Trigonal InAl4As4Bi from first principles

InAl4As4Bi was derived from InAl4As4Sb (R3m; itself made from AlAs by substitution) by replacing Sb by Bi.

We optimised the atoms and lattice with plane-wave r2SCAN in our DFT code, keeping the symmetry. We then ran the hybrid HSE06 (VASP) on the result.

Computing times, on virtual CPUs of a shared AMD EPYC server
Method | k-points | One run
r2SCAN (our DFT code) | 7×7×7 | 1.9 min on 1 CPU
LAK (VASP) | 7×7×7 | not given
HLE17 (VASP) | 7×7×7 | not given
HSE06 (VASP) | 4×4×4 | not given
HSEsol (VASP) | 4×4×4 | not given
One run is the wall time to compute the 10-atom cell from scratch, at fixed geometry with those k-points, plus any analysis of its bands, orbitals and charges, which differs between methods.

Spin-orbit coupling is left out of the properties listed below, though the crystal holds Bi. For the thermal conductivity, force constants were fitted to randomly displaced supercells, with k-meshes of their own, for the phonons' Boltzmann equation with three-phonon, four-phonon and isotope scattering. The crystal is perfect, ordered and at its 0 K volume, and conduction and scattering by electrons are left out. With r2SCAN or PBEsol, half of about 90 measured crystals came within a fifth and nine in ten within a factor of 2, not counting the softest and most anharmonic, for which no value is given. Where a gap was too narrow for Born charges, long-range dipole forces are left out, which in tests changed a value by up to about 10%. A random alloy can conduct several times less than an ordered one, and tens of times less if its masses differ widely. A learned potential lacks long-range dipole forces, and is typically 10 to 25% from DFT.

The crystal is trigonal (R3m). Its primitive cell in fractional coordinates:
a, b, c = 4.166, 4.166, 17.235 Å; α, β, γ = 90°, 96.94°, 120°
Al 0.0003 0.0001 0.0004
Al 0.2082 0.6041 0.8124
Al 0.3923 0.1961 0.5884
Al 0.5997 0.7998 0.3995
As 0.3044 0.6522 0.9566
As 0.6961 0.8481 0.5442
As 0.9039 0.452 0.3559
As 0.0959 0.0479 0.1438
In 0.8006 0.4003 0.2009
Bi 0.4987 0.2493 0.748

Method | Band gap (eV) | Formation energy (eV/atom) | Volume per atom (Å³) | Mean lattice thermal conductivity at 300 K (W/(m K))
r2SCAN | 0.32 | −0.406 | 25.66 | 20.5
HSE06 | 0.56 | n/a | n/a | n/a

In r2SCAN the valence edge is mainly Bi p and Al p; the conduction edge is mainly Al s and As s. PBEsol in our DFT code disagrees on the formation energy, giving −0.234 eV/atom. Local-orbital LDA in the program SIESTA disagrees on the band gap, giving 0.00 eV.

At 0 K, r2SCAN finds no imaginary vibration at the zone centre.